Relaxed structures: Al2AsSb

One point defect at a time was put into Al2AsSb: Sb-on-Al antisite (next to 1 As and 3 Sb); As vacancy; Al-on-Sb antisite. The perfect cell has 28 atoms. Its lattice was held, and the atoms relaxed.

A neutral Sb-on-Al antisite (next to 1 As and 3 Sb) in Al2AsSb (R3m), 28-atom cell, relaxed in PBE (VASP):
{"group": "R3", "cell": {"a": 11.193, "c": 20.768}, "sites": [["Al", "3a", 0, 0, 0.4356], ["Al", "9b", 0.0489, 0.8125, 0.5911], ["Al", "9b", 0.0493, 0.8098, 0.105], ["Al", "9b", 0.1409, 0.4249, 0.4313], ["Al", "9b", 0.145, 0.4301, 0.9219], ["As", "3a", 0, 0, 0.7772], ["As", "9b", 0.0489, 0.8108, 0.4719], ["As", "9b", 0.1437, 0.4271, 0.803], ["Sb", "3a", 0, 0, 0.3053], ["Sb", "3a", 0, 0, 0.9177], ["Sb", "9b", 0.0504, 0.7985, 0.9773], ["Sb", "9b", 0.1402, 0.424, 0.3032]]}

A neutral As vacancy in Al2AsSb (R3m), 28-atom cell, spin-polarized, relaxed in PBE (VASP):
27
Lattice="-4.2305 -4.8849 -6.9226 -6.3457 1.2212 6.9226 -2.1152 6.1062 -6.9226" pbc="T T T"
Al -6.346 1.322 -13.386
Sb -4.49 2.565 -9.682
Sb -8.42 2.468 -9.572
Sb -6.349 -1.264 -9.295
Al -4.32 2.484 -6.924
Al -8.455 2.474 -6.836
Al -6.292 -1.269 -6.492
As -10.537 1.228 -5.998
As -6.373 1.258 -6.043
As -4.228 4.843 -5.976
Al -4.544 -2.591 -4.464
Al -6.31 1.223 -3.558
Al -8.538 -2.551 -3.526
Al -2.168 1.199 -3.48
Al -10.632 1.25 -3.496
Al -4.261 4.839 -3.463
Al -8.547 4.935 -3.446
Sb -4.262 -0.251 -2.749
Sb -8.48 -0.028 -2.608
Sb -6.415 3.649 -2.513
Al -4.171 -0.056 0.036
Al -7.953 0.326 -0.04
Al -6.33 3.696 0.159
As -4.273 2.383 0.89
As -8.49 2.557 0.91
As -6.272 -1.2 0.95
Sb -6.405 1.266 4.59

A neutral Al-on-Sb antisite in Al2AsSb (R3m), 28-atom cell, relaxed in PBE (VASP):
{"group": "R3", "cell": {"a": 11.193, "c": 20.768}, "sites": [["Al", "3a", 0, 0, 0.351], ["Al", "3a", 0, 0, 0.7404], ["Al", "3a", 0, 0, 0.8619], ["Al", "9b", 0.0486, 0.8087, 0.5291], ["Al", "9b", 0.0523, 0.81, 0.0193], ["Al", "9b", 0.1438, 0.4268, 0.8626], ["Al", "9b", 0.1543, 0.445, 0.3483], ["As", "3a", 0, 0, 0.2312], ["As", "9b", 0.0477, 0.8093, 0.9005], ["As", "9b", 0.1428, 0.4282, 0.2296], ["Sb", "9b", 0.0561, 0.8119, 0.3996], ["Sb", "9b", 0.1428, 0.4228, 0.7328]]}
